Relaxed structures: BaCaTi2O6

In BaCaTi2O6, every Ti atom was replaced by Zr, Sn or Hf. Each began in the structure of BaCaTi2O6, and the atoms and the lattice relaxed within its symmetry.

BaCaTi2O6 (Imm2), unstable to distortion according to a learned potential, relaxed in PBE (VASP):
{"group": "Imm2", "cell": {"a": 5.654, "b": 7.848, "c": 5.807}, "sites": [["Ba", "2b", 0, 0.5, 0.9921], ["Ca", "2a", 0, 0, 0.9303], ["O", "2a", 0, 0, 0.5108], ["O", "2b", 0, 0.5, 0.5331], ["O", "8e", 0.2482, 0.2348, 0.778], ["Ti", "4d", 0, 0.2534, 0.4809]]}

BaCaSn2O6 (Imm2), relaxed in PBE (VASP):
{"group": "Imm2", "cell": {"a": 5.858, "b": 8.177, "c": 5.82}, "sites": [["Ba", "2b", 0, 0.5, 0.0066], ["Ca", "2a", 0, 0, 0.9785], ["O", "2a", 0, 0, 0.4005], ["O", "2b", 0, 0.5, 0.5605], ["O", "8e", 0.2319, 0.2046, 0.7724], ["Sn", "4d", 0, 0.2496, 0.5023]]}

BaCaHf2O6 (Imm2), relaxed in PBE (VASP):
{"group": "Imm2", "cell": {"a": 5.87, "b": 8.187, "c": 5.822}, "sites": [["Ba", "2b", 0, 0.5, 0.0055], ["Ca", "2a", 0, 0, 0.9801], ["Hf", "4d", 0, 0.2496, 0.503], ["O", "2a", 0, 0, 0.4057], ["O", "2b", 0, 0.5, 0.5547], ["O", "8e", 0.2341, 0.2092, 0.7721]]}

BaCaSn2O6 (Imm2), held on the lattice of BaCaTi2O6, relaxed in PBE (VASP):
{"group": "Imm2", "cell": {"a": 5.654, "b": 7.848, "c": 5.807}, "sites": [["Ba", "2b", 0, 0.5, 0.0043], ["Ca", "2a", 0, 0, 0.9842], ["O", "2a", 0, 0, 0.3939], ["O", "2b", 0, 0.5, 0.567], ["O", "8e", 0.2328, 0.2035, 0.7713], ["Sn", "4d", 0, 0.2487, 0.5027]]}
